Trigonal Sc3BiO6 from first principles

This crystal was modelled from Sc3BiO6 (R3; itself made from BiFeO3 by substitution) by rearranging the Sc and Bi atoms into a pattern of space group R3.

Method
PBEsol: plane-wave DFT (VASP), gave the structure
MACE-MPA-0: machine-learned potential, relaxed for itself

Computing times, on virtual CPUs of a shared server
Method | k-points | One run
PBEsol (VASP) | 5×5×5 | 5.3 min on 2 CPUs
MACE-MPA-0 | n/a | under 1 s on 1 CPU
One run is the wall time to compute the 20-atom cell from scratch, at fixed geometry with those k-points, plus any analysis of its bands, orbitals and charges, which differs between methods.

Spin-orbit coupling is left out of the properties listed below, though the crystal holds Bi.

Properties
Band gap (eV): PBEsol gives 3.14
Formation energy (eV/atom): PBEsol gives −3.013, MACE-MPA-0 gives −3.058
Volume per atom (Å³): PBEsol gives 12.50, MACE-MPA-0 gives 13.10
Bulk modulus (GPa): MACE-MPA-0 gives 139
Harmonic-mean hole mass (m_e): PBEsol gives 6.67

In PBEsol the gap is nearly direct in this ordered cell; the valence edge is mainly O p; the conduction edge is mainly Bi p and Sc d.

Stability
At 0 K, MACE-MPA-0 finds no imaginary vibration in a supercell of 80 atoms. In PBEsol another ordering, of space group R3, lies 4 meV/atom lower.

Structure
The crystal is trigonal (R32). Its primitive cell in extended XYZ format, in Å:
20
Lattice="0 -2.7505 4.764 0 -2.7505 -4.764 9.5401 -2.7505 1.588" pbc="T T T"
O 1.658 -3.258 3.311
O 6.465 -6.506 2.01
O 1.658 -1.005 1.166
O 6.465 -3.258 -0.135
O 1.658 -3.989 0.287
O 6.465 -3.989 2.889
O 4.061 -4.66 -1.72
O 8.831 -4.663 1.451
O 4.061 -1.91 0.132
O 8.831 -4.663 -1.451
O 4.061 -4.432 1.588
O 8.831 -7.176 0
Sc 7.98 -5.501 3.176
Sc 3.17 -5.501 0
Sc 5.526 -2.75 1.588
Sc 2.597 -2.75 1.588
Sc 0.142 -5.501 0
Sc 4.953 -5.501 3.176
Bi 0.983 -2.75 -1.588
Bi 7.14 -5.501 0